Relaxed structures: YUO4

One point defect at a time was put into YUO4: U vacancy; Li interstitial. The perfect cell has 24 atoms. In each cell the atoms and the lattice relaxed.

A neutral Li interstitial in YUO4 (I41/amd), 24-atom cell, spin-polarized, relaxed in PBEsol:
25
Lattice="-2.6648 2.6581 -5.3193 2.6648 -2.6581 -5.3193 -5.3454 -5.332 0" pbc="T T T"
Y 0 0 -10.608
O -3.938 -3.978 -9.297
O -1.408 -1.354 -9.297
Li -2.673 -2.666 -7.882
O -4.01 -6.61 -6.659
O -3.972 -4.017 -6.686
O -1.364 -4.018 -6.656
O -3.981 -1.314 -6.656
O -1.373 -1.315 -6.686
O -1.335 1.278 -6.659
U 0 0 -5.362
Y -2.673 -2.666 -5.187
O -6.627 -4.003 -4.007
O -4.071 -4.004 -3.996
O -1.274 -1.328 -3.996
O 1.281 -1.329 -4.007
O -1.263 -4.02 -3.939
O -4.083 -1.312 -3.939
Y -2.752 -5.339 -2.668
U -5.355 -2.734 -2.669
U 0.01 -2.598 -2.669
Y -2.593 0.007 -2.668
O -4.018 -3.953 -1.334
O -1.327 -1.379 -1.334
U -2.673 -2.666 -0.079
